Crystal record: Fe4Co3Ni (I4/mmm)

The starting structure is that of CoFe (Pm-3m), with 1/4 of the Co replaced by Ni in one ordered arrangement.

PBE: plane-wave DFT, gave the structure
PET-OMat-S: machine-learned potential, relaxed for itself
r2SCAN: meta-GGA DFT, relaxed for itself

Computing times, on virtual CPUs of a shared Intel Xeon (Granite Rapids) server
Method | k-points | One run
PBE | 9×9×9 | 3.7 min on 2 CPUs
r2SCAN | 9×9×9 | 2.5 min on 2 CPUs
PET-OMat-S | n/a | under 1 s on 1 CPU
One run is the wall time to compute the 8-atom cell from scratch, at fixed geometry with those k-points, plus any analysis of its bands, orbitals and charges, which differs between methods.

The density of states is a broadened average over interpolated bands, and can be 20% or more from the value at the Fermi level itself. Bulk Fe4Co3Ni was computed with parallel spins. At its relaxed geometry under PBE, one antiparallel start ends about 70 meV per magnetic atom higher, and no other order was tried. The k-mesh alone can make changes of about 3% in the density of states, so its trend here is hardly resolved.

The crystal is tetragonal (I4/mmm). Its primitive cell in extended XYZ format, in Å:
8
Lattice="0 -4.0355 0 0 0 -4.0355 5.6668 -2.0177 2.0177" pbc="T T T"
Fe 1.427 -4.035 -2.018
Fe 1.427 -2.018 0
Fe 4.24 -4.035 -2.018
Fe 4.24 -2.018 0
Co 0 -2.018 -2.018
Co 2.826 -4.035 0
Co 2.841 -2.018 -2.018
Ni 0 0 0

Formation energy (eV/atom): PBE gives −0.022, PET-OMat-S gives −0.018, r2SCAN gives −0.161
Spin moment per atom (μB): PBE gives 2.14, r2SCAN gives 2.31
Volume per atom (Å³): PBE gives 11.54, PET-OMat-S gives 11.47, r2SCAN gives 11.46
Bulk modulus (GPa): PBE gives 189, PET-OMat-S gives 168
Density of states at E_F (states/eV per atom): PBE gives 1.05, r2SCAN gives 0.81
Shear modulus (GPa): PBE gives 65, PET-OMat-S gives 44

It has no band gap in PBE.

At 0 K, PBE finds no imaginary vibration at the zone centre.